Relaxed structures: K2NaLiS2

In K2NaLiS2, every K atom was replaced by Rb or Cs. Each began in the structure of K2NaLiS2, and the atoms and the lattice relaxed within its symmetry.

K2NaLiS2 (P-4m2), relaxed in vdW-DF-cx (Quantum ESPRESSO):
{"group": "P-4m2", "cell": {"a": 4.456, "c": 7.197}, "sites": [["K", "2g", 0, 0.5, 0.3487], ["Li", "1b", 0.5, 0.5, 0], ["Na", "1a", 0, 0, 0], ["S", "2g", 0, 0.5, 0.7922]]}

K2NaLiS2 (P-4m2), relaxed in r2SCAN (VASP):
{"group": "P-4m2", "cell": {"a": 4.465, "c": 7.17}, "sites": [["K", "2g", 0, 0.5, 0.3468], ["Li", "1b", 0.5, 0.5, 0], ["Na", "1a", 0, 0, 0], ["S", "2g", 0, 0.5, 0.7954]]}

Rb2NaLiS2 (P-4m2), relaxed in vdW-DF-cx (Quantum ESPRESSO):
{"group": "P-4m2", "cell": {"a": 4.562, "c": 7.386}, "sites": [["Li", "1b", 0.5, 0.5, 0], ["Na", "1a", 0, 0, 0], ["Rb", "2g", 0, 0.5, 0.3469], ["S", "2g", 0, 0.5, 0.8036]]}

Rb2NaLiS2 (P-4m2), relaxed in r2SCAN (VASP):
{"group": "P-4m2", "cell": {"a": 4.583, "c": 7.387}, "sites": [["Li", "1b", 0.5, 0.5, 0], ["Na", "1a", 0, 0, 0], ["Rb", "2g", 0, 0.5, 0.3451], ["S", "2g", 0, 0.5, 0.8078]]}

Cs2NaLiS2 (P-4m2), relaxed in vdW-DF-cx (Quantum ESPRESSO):
{"group": "P-4m2", "cell": {"a": 4.633, "c": 7.714}, "sites": [["Cs", "2g", 0, 0.5, 0.3484], ["Li", "1b", 0.5, 0.5, 0], ["Na", "1a", 0, 0, 0], ["S", "2g", 0, 0.5, 0.8163]]}

Cs2NaLiS2 (P-4m2), relaxed in r2SCAN (VASP):
{"group": "P-4m2", "cell": {"a": 4.669, "c": 7.809}, "sites": [["Cs", "2g", 0, 0.5, 0.3454], ["Li", "1b", 0.5, 0.5, 0], ["Na", "1a", 0, 0, 0], ["S", "2g", 0, 0.5, 0.8224]]}

Rb2NaLiS2 (P-4m2), held on the lattice of K2NaLiS2, relaxed in PBEsol (GPAW):
{"group": "P-4m2", "cell": {"a": 4.425, "c": 7.156}, "sites": [["Li", "1b", 0.5, 0.5, 0], ["Na", "1a", 0, 0, 0], ["Rb", "2g", 0, 0.5, 0.3484], ["S", "2g", 0, 0.5, 0.8016]]}

Rb2NaLiS2 (P-4m2), held on the lattice of K2NaLiS2, relaxed in vdW-DF-cx (Quantum ESPRESSO):
{"group": "P-4m2", "cell": {"a": 4.456, "c": 7.197}, "sites": [["Li", "1b", 0.5, 0.5, 0], ["Na", "1a", 0, 0, 0], ["Rb", "2g", 0, 0.5, 0.349], ["S", "2g", 0, 0.5, 0.8018]]}

Rb2NaLiS2 (P-4m2), held on the lattice of K2NaLiS2, relaxed in r2SCAN (VASP):
{"group": "P-4m2", "cell": {"a": 4.465, "c": 7.17}, "sites": [["Li", "1b", 0.5, 0.5, 0], ["Na", "1a", 0, 0, 0], ["Rb", "2g", 0, 0.5, 0.348], ["S", "2g", 0, 0.5, 0.8055]]}
